GaAu2Sb (R-3m)

This crystal was built from InAu2Sb (R-3m) by replacing In by Ga.

r2SCAN: meta-GGA DFT (VASP), gave the structure
HSE06: hybrid DFT (VASP), at the r2SCAN geometry
PBEsol: plane-wave DFT (VASP), relaxed for itself
PET-OMAD-S: machine-learned potential, relaxed for itself

Computing times, on virtual CPUs of a shared Intel Xeon server
Method | k-points | One run
r2SCAN (VASP) | 11×11×11 | not given
r2SCAN (GPAW) | 11×11×11 | 5.1 min on 8 CPUs
PBEsol (VASP) | 11×11×11 | not given
LAK (VASP) | 11×11×11 | not given
HSE06 (VASP) | 10×10×10 | not given
PET-OMAD-S | n/a | under 1 s on 1 CPU
One run is the wall time to compute the 4-atom cell from scratch, at fixed geometry with those k-points, plus any analysis of its bands, orbitals and charges, which differs between methods. HSE06 (VASP) takes its exact exchange from every second k-point along each axis.

A machine-learned potential finds that this structure, once disturbed, distorts and gains at least 34 meV per atom. The Fermi velocity is from interpolated bands, which at times puts it 10 to 20% too low. HSE06 tends to make a metal's bands too wide and its moments too large, so a GGA is often nearer to measurement. The density of states is a broadened average over interpolated bands, and can be 20% or more from the value at the Fermi level itself.

The crystal is trigonal (R-3m). Its primitive cell in POSCAR format:
GaAu2Sb
1.0
-2.0333 3.5218 0
2.0333 3.5218 0
-2.0333 -1.1739 -5.8184
Ga Sb Au
1 1 2
Direct
0 0 0
0.5 0 0.5
0.2614 0.4772 0.2158
0.7386 0.5228 0.7842

Property | r2SCAN | HSE06 | PBEsol | PET-OMAD-S
Formation energy (eV/atom) | −0.065 | n/a | −0.090 | −0.069
Volume per atom (Å³) | 20.83 | n/a | 20.25 | 20.01
Bulk modulus (GPa) | n/a | n/a | 98 | 102
Density of states at E_F (states/eV per atom) | 0.41 | 0.36 | 0.41 | n/a
Shear modulus (GPa) | n/a | n/a | 20 | 22
Debye temperature from elasticity (K) | n/a | n/a | 159 | 168
Highest phonon at Γ (cm⁻¹) | n/a | n/a | 164 | 180
Mean Fermi velocity (10⁵ m/s) | 11.4 | 13.1 | 11.1 | n/a

It has no band gap in r2SCAN. It has none in HSE06 either. BEEF-vdW in the program VASP disagrees on the volume per atom, giving 22.32 Å³.

At 0 K, PBEsol finds no imaginary vibration at the zone centre, though PET-OMAD-S finds a vibration that is very soft or unstable.